Relaxed structures: YTi2Ga4

One point defect at a time was put into YTi2Ga4: Ga vacancy; Ti-on-Ga antisite; H interstitial. The perfect cell has 28 atoms. Its lattice was held, and the atoms relaxed.

YTi2Ga4 (I4/mmm), relaxed in LDA (GPAW):
{"group": "I4/mmm", "cell": {"a": 6.619, "c": 5.328}, "sites": [["Ga", "8h", 0.1978, 0.1978, 0.5], ["Ti", "4d", 0, 0.5, 0.25], ["Y", "2a", 0, 0, 0]]}

A neutral Ga vacancy in YTi2Ga4 (I4/mmm), 28-atom cell, relaxed in LDA (GPAW):
{"group": "Imm2", "cell": {"a": 9.361, "b": 10.656, "c": 9.361}, "sites": [["Ga", "2a", 0, 0, 0.2055], ["Ga", "2b", 0, 0.5, 0.1972], ["Ga", "2b", 0, 0.5, 0.8063], ["Ga", "4c", 0.1964, 0.5, 0.0013], ["Ga", "4c", 0.1975, 0, 0.9984], ["Ga", "4d", 0, 0.2504, 0.693], ["Ga", "4d", 0, 0.2534, 0.3001], ["Ga", "8e", 0.1966, 0.2528, 0.499], ["Ti", "8e", 0.2467, 0.1245, 0.7479], ["Ti", "8e", 0.25, 0.1257, 0.2512], ["Y", "2a", 0, 0, 0.517], ["Y", "2b", 0, 0.5, 0.5034], ["Y", "4d", 0, 0.2358, 0.9951]]}

A neutral Ti-on-Ga antisite in YTi2Ga4 (I4/mmm), 28-atom cell, relaxed in LDA (GPAW):
{"group": "Imm2", "cell": {"a": 9.361, "b": 10.656, "c": 9.361}, "sites": [["Ga", "2a", 0, 0, 0.1836], ["Ga", "2b", 0, 0.5, 0.2056], ["Ga", "2b", 0, 0.5, 0.8122], ["Ga", "4c", 0.1956, 0.5, 0.0024], ["Ga", "4c", 0.1989, 0, 0.9979], ["Ga", "4d", 0, 0.2363, 0.6941], ["Ga", "4d", 0, 0.2502, 0.3031], ["Ga", "8e", 0.196, 0.253, 0.5002], ["Ti", "2a", 0, 0, 0.8002], ["Ti", "8e", 0.2474, 0.3771, 0.7525], ["Ti", "8e", 0.2487, 0.1266, 0.7493], ["Y", "2a", 0, 0, 0.4866], ["Y", "2b", 0, 0.5, 0.5118], ["Y", "4d", 0, 0.2518, 0.9986]]}

A neutral H interstitial in YTi2Ga4 (I4/mmm), 28-atom cell, relaxed in LDA (GPAW):
{"group": "Fmm2", "cell": {"a": 10.656, "b": 13.238, "c": 13.238}, "sites": [["Ga", "8c", 0, 0.1474, 0.855], ["Ga", "8c", 0, 0.1511, 0.1569], ["Ga", "8c", 0, 0.1513, 0.6569], ["Ga", "8c", 0, 0.1592, 0.3529], ["Ga", "16e", 0.2495, 0.099, 0.6043], ["Ga", "16e", 0.2496, 0.0987, 0.4066], ["H", "4a", 0, 0, 0.3481], ["Ti", "8d", 0.1249, 0, 0.7549], ["Ti", "8d", 0.1263, 0, 0.2547], ["Ti", "16e", 0.1249, 0.25, 0.5054], ["Y", "4a", 0, 0, 0.0073], ["Y", "4a", 0, 0, 0.5059], ["Y", "8b", 0.25, 0.25, 0.2555]]}
